Relaxed structures: Ca4IrO6

The amount of P in Ca4IrO6 was varied, by putting it in place of one O atom in cells of 44 and 22 atoms. In each cell the atoms and the lattice relaxed.

Ca4IrO6 (R-3c), spin-polarized, relaxed in r2SCAN+D3(BJ)-ATM:
{"group": "R-3c", "cell": {"a": 9.286, "c": 11.117}, "sites": [["Ca", "6a", 0, 0, 0.25], ["Ca", "18e", 0, 0.3621, 0.25], ["Ir", "6b", 0, 0, 0], ["O", "36f", 0.0318, 0.1922, 0.3958]]}

P substituting for O in Ca4IrO6 (R-3c), 4.17% P, spin-polarized, relaxed in r2SCAN:
44
Lattice="4.5374 -2.6409 7.6105 -4.7101 -2.8223 7.652 -0.0718 -5.3723 -7.5979" pbc="T T T"
Ca -0.103 -5.318 -4.801
O -1.078 -6.65 -3.094
O 1.462 -5.342 -3.113
Ir -0.252 -5.183 -1.902
O 0.551 -6.854 -0.784
O -1.825 -5.335 -0.582
O 0.818 -4.062 -0.553
Ca -1.217 -2.748 -0.43
Ir -0.005 -0.038 -0.038
Ca 1.666 -2.33 0.938
Ca 1.522 -8.297 0.953
Ca -3.494 -5.477 0.96
Ca -0.159 -5.485 0.986
O 3.414 -6.718 1.057
O -3.163 -7.827 1.223
O -0.577 -1.518 1.33
Ca 2.668 -4.96 2.314
O 0.866 -6.824 2.57
O 0.59 -3.916 2.577
O -1.672 -5.545 2.764
Ca -1.418 -8.108 2.902
Ca -1.674 -2.987 2.962
Ir 0.026 -5.471 3.844
P 3.367 -6.11 4.62
Ca 1.103 -2.537 4.737
Ca 1.321 -8.138 4.816
Ca -2.827 -5.702 4.862
O -0.747 -6.955 5.068
O 1.804 -5.748 5.124
O -0.901 -4.072 5.088
O 0.263 -9.399 6.355
O 2.892 -3.156 6.427
O -3.574 -4.1 6.499
Ca -1.912 -8.365 6.612
Ca 0.001 -5.439 6.691
Ca -1.69 -2.481 6.698
O -1.16 -6.669 8.186
O -0.628 -3.853 8.383
O 1.52 -5.647 8.452
Ir -0.149 -5.443 9.547
O 0.343 -7.05 10.617
O -1.821 -5.152 10.701
O 0.86 -4.28 10.836
Ca -0.265 -5.677 12.388

P substituting for O in Ca4IrO6 (R-3c), 4.17% P, spin-polarized, relaxed in PBEsol:
44
Lattice="4.4971 -2.6377 7.5632 -4.6869 -2.8056 7.6202 -0.0512 -5.3323 -7.5509" pbc="T T T"
Ca -0.09 -5.276 -4.769
O -1.056 -6.612 -3.061
O 1.462 -5.294 -3.081
Ir -0.242 -5.148 -1.879
O 0.565 -6.797 -0.781
O -1.807 -5.325 -0.571
O 0.813 -4.034 -0.541
Ca -1.189 -2.707 -0.436
Ca 1.53 -8.247 0.948
Ca -0.147 -5.454 0.99
Ca -3.466 -5.442 0.97
O 3.385 -6.666 1.071
O -3.132 -7.784 1.241
O -0.561 -1.516 1.335
Ca 2.701 -4.887 2.311
O 0.851 -6.798 2.591
O 0.59 -3.911 2.588
O -1.651 -5.516 2.761
Ca -1.416 -8.075 2.89
Ca -1.674 -2.965 2.936
Ir 0.033 -5.449 3.83
P 3.326 -6.102 4.57
Ca 1.105 -2.514 4.708
Ca 1.313 -8.114 4.815
Ca -2.828 -5.66 4.829
O -0.74 -6.912 5.039
O -0.877 -4.054 5.042
O 1.762 -5.739 5.081
O 0.25 -9.346 6.338
O 2.847 -3.156 6.37
O -3.563 -4.093 6.451
Ca -1.896 -8.309 6.599
Ca 0.013 -5.4 6.664
Ca -1.695 -2.486 6.672
Ir 4.483 -2.678 7.532
O -1.146 -6.625 8.135
O -0.635 -3.824 8.315
O 1.523 -5.629 8.401
Ca -3.01 -5.098 8.539
Ir -0.153 -5.41 9.494
O 0.334 -7.034 10.587
O -1.83 -5.122 10.656
O 0.834 -4.255 10.774
Ca -0.286 -5.656 12.326

P substituting for O in Ca4IrO6 (R-3c), 4.17% P, spin-polarized, relaxed in r2SCAN+D3(BJ)-ATM:
44
Lattice="4.5196 -2.6273 7.5896 -4.6916 -2.8052 7.6319 -0.0689 -5.3594 -7.5837" pbc="T T T"
Ca -0.098 -5.306 -4.792
O -1.075 -6.629 -3.088
O 1.465 -5.338 -3.109
Ir -0.246 -5.163 -1.902
O 0.542 -6.833 -0.785
O -1.82 -5.3 -0.585
O 0.827 -4.049 -0.557
Ca -1.208 -2.737 -0.437
Ir -0.007 -0.04 -0.035
Ca 1.517 -8.274 0.946
Ca -3.486 -5.461 0.953
Ca -0.16 -5.465 0.979
O 3.401 -6.693 1.052
O -3.141 -7.803 1.22
O -0.58 -1.512 1.327
Ca 2.654 -4.94 2.301
O 0.872 -6.793 2.561
O 0.581 -3.892 2.561
O -1.667 -5.532 2.75
Ca -1.406 -8.076 2.893
Ca -1.677 -2.974 2.954
Ir 0.027 -5.445 3.828
P 3.357 -6.087 4.591
Ca 1.101 -2.529 4.725
Ca 1.321 -8.101 4.799
Ca -2.819 -5.678 4.846
O -0.74 -6.929 5.052
O 1.803 -5.711 5.102
O -0.904 -4.052 5.07
O 0.274 -9.36 6.338
O 2.868 -3.139 6.402
O -3.564 -4.089 6.478
Ca -1.902 -8.337 6.591
Ca 0.003 -5.414 6.669
Ca -1.688 -2.467 6.679
O -1.147 -6.652 8.156
O 1.515 -5.616 8.428
O -0.633 -3.835 8.355
Ca -3.023 -5.122 8.564
Ir -0.148 -5.419 9.522
O 0.363 -7.016 10.597
O -1.813 -5.134 10.672
O 0.85 -4.245 10.812
Ca -0.261 -5.643 12.36

P substituting for O in Ca4IrO6 (R-3c), 8.33% P, spin-polarized, relaxed in r2SCAN:
22
Lattice="4.6708 2.7704 3.8982 -4.5408 2.5524 3.891 -0.1234 -5.414 3.9605" pbc="T T T"
Ca 0.068 0.01 2.886
Ir -4.371 2.467 3.866
O -0.989 -1.246 4.506
O 1.548 0.057 4.685
P -0.993 1.927 4.747
Ca 1.067 -2.582 4.837
Ca -3.064 -0.045 4.874
Ca 1.988 2.487 4.927
O -0.922 -4.076 5.101
O -2.581 2.395 5.202
O 4.097 1.254 5.265
Ir -0.163 0.168 5.872
Ca -1.817 -2.371 6.373
O -4.036 -1.49 6.454
O 1.301 3.949 6.537
O 3.012 -2.954 6.771
Ca 2.886 -0.315 6.834
O 0.655 -1.516 6.87
O -1.749 0.08 7.216
O 0.837 1.174 7.307
Ca -1.135 2.608 7.326
Ca -0.111 -0.388 8.807

P substituting for O in Ca4IrO6 (R-3c), 8.33% P, spin-polarized, relaxed in PBEsol:
22
Lattice="4.6566 2.7167 3.9045 -4.5091 2.5402 3.8492 -0.0789 -5.3646 3.9535" pbc="T T T"
Ca 0.09 0.029 2.879
Ir -4.341 2.459 3.837
O -0.964 -1.235 4.473
O 1.567 0.016 4.665
P -0.953 1.935 4.713
Ca 1.081 -2.549 4.788
Ca -3.01 -0.031 4.835
Ca 1.991 2.409 4.975
O -0.878 -4.042 5.086
O -2.582 2.377 5.145
O 4.098 1.216 5.27
Ir -0.128 0.149 5.842
Ca -1.761 -2.343 6.352
O -3.971 -1.462 6.418
O 1.301 3.899 6.537
O 3.05 -2.934 6.799
O 0.686 -1.52 6.824
Ca 2.902 -0.354 6.827
O -1.687 0.08 7.193
O 0.88 1.156 7.261
Ca -1.095 2.562 7.285
Ca -0.063 -0.406 8.772

P substituting for O in Ca4IrO6 (R-3c), 8.33% P, spin-polarized, relaxed in r2SCAN+D3(BJ)-ATM:
22
Lattice="4.6464 2.7643 3.876 -4.5311 2.5404 3.8902 -0.1361 -5.3886 3.9444" pbc="T T T"
Ca 0.059 0.015 2.879
Ir -4.365 2.455 3.864
O -0.995 -1.24 4.488
O 1.536 0.052 4.672
P -0.997 1.931 4.733
Ca 1.062 -2.577 4.829
Ca -3.06 -0.038 4.868
Ca 1.966 2.485 4.893
O -0.942 -4.054 5.08
O 4.068 1.255 5.241
O -2.583 2.401 5.193
Ir -0.174 0.168 5.853
Ca -1.83 -2.357 6.349
O -4.041 -1.478 6.441
O 1.291 3.934 6.519
O 2.975 -2.945 6.726
Ca 2.864 -0.296 6.806
O 0.634 -1.516 6.856
O -1.763 0.086 7.189
O 0.824 1.17 7.287
Ca -1.148 2.594 7.308
Ca -0.131 -0.383 8.778

P substituting for O in Ca4IrO6 (R-3c), 8.33% P, spin-polarized, relaxed in HSE06:
22
Lattice="4.6796 2.7839 3.9111 -4.522 2.555 3.8779 -0.1179 -5.437 3.9644" pbc="T T T"
Ca 0.077 0.001 2.884
Ir -4.344 2.47 3.855
O -0.977 -1.241 4.519
O 1.545 0.092 4.681
P -0.99 1.907 4.743
Ca 1.057 -2.586 4.829
Ca -3.055 -0.071 4.862
Ca 2.016 2.492 4.95
O -0.89 -4.094 5.111
O -2.545 2.388 5.189
O 4.121 1.266 5.27
Ir -0.152 0.169 5.881
Ca -1.794 -2.388 6.373
O -4.006 -1.515 6.447
O 1.307 3.952 6.531
O 3.038 -2.954 6.8
Ca 2.892 -0.347 6.843
O 0.661 -1.503 6.854
O -1.724 0.076 7.223
O 0.846 1.169 7.309
Ca -1.104 2.631 7.322
Ca -0.086 -0.388 8.811
